Relaxed structures: TiNbMoZn

Films of TiNbMoZn with (110) faces were cut to different thicknesses. Each has the bulk's composition, and bare surfaces. The in-plane lattice was held at the bulk's, and all atoms relaxed.

TiNbMoZn (P4mm), relaxed in PBEsol (VASP):
{"group": "P4mm", "cell": {"a": 3.237, "c": 5.954}, "sites": [["Mo", "1b", 0.5, 0.5, 0.2453], ["Nb", "1a", 0, 0, 0.489], ["Ti", "1a", 0, 0, 0.9999], ["Zn", "1b", 0.5, 0.5, 0.7538]]}

The (110) surface of TiNbMoZn (P4mm), 4.6 Å film, relaxed in r2SCAN (VASP):
8
Lattice="6.0252 0 0 0 4.6123 0 0 0 15.2889" pbc="T T F"
Zn 1.496 0 6.424
Mo 4.542 0 6.586
Nb 3.128 2.306 6.63
Ti 5.969 2.306 6.627
Nb 3.128 0 8.659
Ti 5.969 0 8.662
Mo 4.542 2.306 8.702
Zn 1.496 2.306 8.865

The (110) surface of TiNbMoZn (P4mm), 4.6 Å film, relaxed in PBEsol (VASP):
8
Lattice="5.9544 0 0 0 4.5778 0 0 0 15.2889" pbc="T T F"
Zn 1.48 0 6.39
Mo 4.491 0 6.597
Nb 3.074 2.289 6.638
Ti 5.912 2.289 6.647
Ti 5.912 0 8.642
Nb 3.074 0 8.651
Mo 4.491 2.289 8.692
Zn 1.48 2.289 8.899

The (110) surface of TiNbMoZn (P4mm), 6.9 Å film, relaxed in r2SCAN (VASP):
12
Lattice="6.0252 0 0 0 4.6123 0 0 0 17.5777" pbc="T T F"
Zn 1.499 0 6.466
Nb 3.155 2.306 6.52
Mo 4.539 0 6.575
Ti 5.953 2.306 6.592
Nb 3.066 0 8.789
Ti 6.006 0 8.789
Zn 1.51 2.306 8.789
Mo 4.531 2.306 8.789
Mo 4.539 0 11.003
Ti 5.953 2.306 10.986
Zn 1.499 0 11.111
Nb 3.155 2.306 11.057

The (110) surface of TiNbMoZn (P4mm), 6.9 Å film, relaxed in PBEsol (VASP):
12
Lattice="5.9544 0 0 0 4.5778 0 0 0 17.5777" pbc="T T F"
Zn 1.481 0 6.454
Nb 3.113 2.289 6.537
Mo 4.485 0 6.601
Ti 5.89 2.289 6.605
Nb 3.02 0 8.789
Ti 5.943 0 8.789
Zn 1.49 2.289 8.789
Mo 4.482 2.289 8.789
Mo 4.485 0 10.977
Nb 3.113 2.289 11.041
Ti 5.89 2.289 10.973
Zn 1.481 0 11.123

The (110) surface of TiNbMoZn (P4mm), 9.2 Å film, relaxed in r2SCAN (VASP):
16
Lattice="6.0252 0 0 0 4.6123 0 0 0 19.8666" pbc="T T F"
Zn 1.489 0 6.426
Nb 3.143 2.306 6.524
Mo 4.541 0 6.558
Ti 5.962 2.306 6.607
Nb 3.069 0 8.733
Ti 6.021 0 8.776
Zn 1.505 2.306 8.819
Mo 4.54 2.306 8.79
Zn 1.505 0 11.048
Mo 4.54 0 11.076
Nb 3.069 2.306 11.134
Ti 6.021 2.306 11.091
Nb 3.143 0 13.342
Ti 5.962 0 13.26
Mo 4.541 2.306 13.309
Zn 1.489 2.306 13.44

The (110) surface of TiNbMoZn (P4mm), 9.2 Å film, relaxed in PBEsol (VASP):
16
Lattice="5.9544 0 0 0 4.5778 0 0 0 19.8666" pbc="T T F"
Zn 1.473 0 6.431
Nb 3.102 2.289 6.547
Mo 4.487 0 6.593
Ti 5.895 2.289 6.624
Ti 0.003 0 8.785
Nb 3.024 0 8.75
Zn 1.485 2.289 8.816
Mo 4.49 2.289 8.802
Zn 1.485 0 11.05
Mo 4.49 0 11.065
Ti 0.003 2.289 11.082
Nb 3.024 2.289 11.116
Ti 5.895 0 13.243
Nb 3.102 0 13.32
Mo 4.487 2.289 13.273
Zn 1.473 2.289 13.436
